Relaxed structures: HgSiPH

In HgSiPH, every P atom was replaced by As or Sb. Each began in the structure of HgSiPH, and the atoms and the lattice relaxed within its symmetry.

HgSiPH (P3m1), relaxed in rev-vdW-DF2 (Quantum ESPRESSO):
{"group": "P3m1", "cell": {"a": 3.516, "c": 7.971}, "sites": [["H", "1a", 0, 0, 0.311], ["Hg", "1c", "2/3", "1/3", 0.0131], ["P", "1b", "1/3", "2/3", 0.6258], ["Si", "1a", 0, 0, 0.4998]]}

HgSiPH (P3m1), relaxed in LDA (GPAW):
{"group": "P3m1", "cell": {"a": 3.439, "c": 7.513}, "sites": [["H", "1b", "1/3", "2/3", 0.6995], ["Hg", "1a", 0, 0, 0.9895], ["P", "1c", "2/3", "1/3", 0.3629], ["Si", "1b", "1/3", "2/3", 0.4985]]}

HgSiAsH (P3m1), relaxed in rev-vdW-DF2 (Quantum ESPRESSO) (doubtful: two programs disagree under rev-vdW-DF2):
{"group": "P3m1", "cell": {"a": 3.673, "c": 8.004}, "sites": [["As", "1b", "1/3", "2/3", 0.6303], ["H", "1a", 0, 0, 0.3061], ["Hg", "1c", "2/3", "1/3", 0.0191], ["Si", "1a", 0, 0, 0.4942]]}

HgSiAsH (P3m1), relaxed in LDA (GPAW):
{"group": "P3m1", "cell": {"a": 3.589, "c": 7.471}, "sites": [["As", "1c", "2/3", "1/3", 0.3583], ["H", "1b", "1/3", "2/3", 0.7066], ["Hg", "1a", 0, 0, 0.981], ["Si", "1b", "1/3", "2/3", 0.5045]]}

HgSiSbH (P3m1), relaxed in rev-vdW-DF2 (Quantum ESPRESSO) (doubtful: two programs disagree under rev-vdW-DF2):
{"group": "P3m1", "cell": {"a": 3.994, "c": 7.898}, "sites": [["H", "1b", "1/3", "2/3", 0.7044], ["Hg", "1a", 0, 0, 0.9701], ["Sb", "1c", "2/3", "1/3", 0.3621], ["Si", "1b", "1/3", "2/3", 0.5137]]}

HgSiSbH (P3m1), relaxed in LDA (GPAW) (doubtful: it relaxed to a cell whose proportions differ from the given one's by over 8%):
{"group": "P3m1", "cell": {"a": 3.94, "c": 7.014}, "sites": [["H", "1b", "1/3", "2/3", 0.728], ["Hg", "1a", 0, 0, 0.9652], ["Sb", "1c", "2/3", "1/3", 0.3443], ["Si", "1b", "1/3", "2/3", 0.5127]]}

HgSiAsH (P3m1), held on the lattice of HgSiPH, relaxed in r2SCAN+rVV10 (VASP):
{"group": "P3m1", "cell": {"a": 3.489, "c": 7.861}, "sites": [["As", "1c", "2/3", "1/3", 0.3662], ["H", "1b", "1/3", "2/3", 0.6984], ["Hg", "1a", 0, 0, 0.9768], ["Si", "1b", "1/3", "2/3", 0.5089]]}

HgSiAsH (P3m1), held on the lattice of HgSiPH, relaxed in rev-vdW-DF2 (Quantum ESPRESSO):
{"group": "P3m1", "cell": {"a": 3.517, "c": 7.97}, "sites": [["As", "1c", "2/3", "1/3", 0.365], ["H", "1b", "1/3", "2/3", 0.6976], ["Hg", "1a", 0, 0, 0.9789], ["Si", "1b", "1/3", "2/3", 0.5088]]}

HgSiAsH (P3m1), held on the lattice of HgSiPH, relaxed in LDA (GPAW):
{"group": "P3m1", "cell": {"a": 3.439, "c": 7.513}, "sites": [["As", "1c", "2/3", "1/3", 0.3546], ["H", "1b", "1/3", "2/3", 0.7089], ["Hg", "1a", 0, 0, 0.9789], ["Si", "1b", "1/3", "2/3", 0.5079]]}
